Relaxed structures: InAl2P3

Films of InAl2P3 with (100) faces were cut to different thicknesses. Each has the bulk's composition, and bare surfaces. Indices refer to the conventional cell of the ordered crystal (Imm2). On the cubic axes of the simpler crystal in which Al and In aren't told apart, (100) is of the type {110}. The in-plane lattice was held at the bulk's, and all atoms relaxed.

The (100) surface of InAl2P3 (Imm2), 4.0 Å film, relaxed in r2SCAN (VASP):
12
Lattice="11.8921 0 0 0 5.6144 0 0 0 14.9793" pbc="T T F"
P 3.837 1.546 6.304
P 8.055 1.546 6.304
P 0 1.784 6.358
Al 1.992 2.595 7.226
In 5.946 2.566 7.197
Al 9.9 2.595 7.226
In 0 5.373 7.783
Al 3.954 5.402 7.753
Al 7.939 5.402 7.753
P 5.946 4.591 8.622
P 2.109 4.353 8.676
P 9.783 4.353 8.676

The (100) surface of InAl2P3 (Imm2), 4.0 Å film, relaxed in PBEsol (VASP):
12
Lattice="11.8718 0 0 0 5.6015 0 0 0 14.9793" pbc="T T F"
P 3.835 1.554 6.277
P 8.037 1.554 6.277
P 0 1.776 6.339
Al 1.99 2.583 7.248
In 5.936 2.554 7.212
Al 9.882 2.583 7.248
Al 3.946 5.384 7.732
Al 7.926 5.384 7.732
In 0 5.355 7.767
P 5.936 4.577 8.64
P 2.101 4.354 8.702
P 9.771 4.354 8.702

The (100) surface of InAl2P3 (Imm2), 5.9 Å film, relaxed in r2SCAN (VASP):
18
Lattice="11.8921 0 0 0 5.6144 0 0 0 16.9586" pbc="T T F"
P 0 1.553 6.239
P 3.832 1.334 6.353
P 8.06 1.334 6.353
In 5.946 2.616 6.796
Al 1.962 2.594 6.87
Al 9.93 2.594 6.87
In 0 0.215 8.479
Al 3.931 0.223 8.479
Al 7.961 0.223 8.479
P 2.072 4.315 8.479
P 9.82 4.315 8.479
P 5.946 4.555 8.479
Al 1.962 2.594 10.089
Al 9.93 2.594 10.089
In 5.946 2.616 10.163
P 3.832 1.334 10.605
P 8.06 1.334 10.605
P 0 1.553 10.719

The (100) surface of InAl2P3 (Imm2), 5.9 Å film, relaxed in PBEsol (VASP):
18
Lattice="11.8718 0 0 0 5.6015 0 0 0 16.9586" pbc="T T F"
P 0 1.529 6.224
P 3.83 1.321 6.336
P 8.042 1.321 6.336
In 5.936 2.603 6.816
Al 1.957 2.583 6.888
Al 9.915 2.583 6.888
In 0 0.24 8.479
Al 3.925 0.245 8.479
Al 7.947 0.245 8.479
P 2.063 4.326 8.479
P 9.809 4.326 8.479
P 5.936 4.549 8.479
Al 1.957 2.583 10.071
In 5.936 2.603 10.143
Al 9.915 2.583 10.071
P 3.83 1.321 10.623
P 8.042 1.321 10.623
P 0 1.529 10.734

The (100) surface of InAl2P3 (Imm2), 7.9 Å film, relaxed in r2SCAN (VASP):
24
Lattice="11.8921 0 0 0 5.6144 0 0 0 18.938" pbc="T T F"
P 0 1.57 6.24
P 3.823 1.327 6.332
P 8.069 1.327 6.332
In 5.946 2.542 6.895
Al 1.966 2.544 6.979
Al 9.927 2.544 6.979
In 0 0.132 8.353
Al 3.933 0.132 8.357
Al 7.959 0.132 8.357
P 5.946 4.494 8.475
P 2.08 4.261 8.553
P 9.812 4.261 8.553
P 3.866 1.453 10.385
P 8.026 1.453 10.385
P 0 1.687 10.463
Al 2.013 2.939 10.581
In 5.946 2.939 10.585
Al 9.879 2.939 10.581
In 0 5.35 12.043
Al 3.981 5.352 11.959
Al 7.912 5.352 11.959
P 2.123 4.134 12.606
P 9.769 4.134 12.606
P 5.946 4.377 12.698

The (100) surface of InAl2P3 (Imm2), 7.9 Å film, relaxed in PBEsol (VASP):
24
Lattice="11.8718 0 0 0 5.6015 0 0 0 18.938" pbc="T T F"
P 0 1.542 6.234
P 3.819 1.321 6.31
P 8.053 1.321 6.31
In 5.936 2.523 6.925
Al 1.959 2.526 7.012
Al 9.913 2.526 7.012
Al 3.925 0.144 8.348
Al 7.947 0.144 8.348
In 0 0.143 8.365
P 5.936 4.489 8.478
P 2.072 4.264 8.568
P 9.8 4.264 8.568
P 3.864 1.463 10.37
P 8.008 1.463 10.37
P 0 1.688 10.46
Al 2.011 2.945 10.59
In 5.936 2.944 10.573
Al 9.861 2.945 10.59
Al 3.977 5.327 11.926
Al 7.895 5.327 11.926
In 0 5.324 12.013
P 2.117 4.122 12.628
P 9.755 4.122 12.628
P 5.936 4.343 12.704
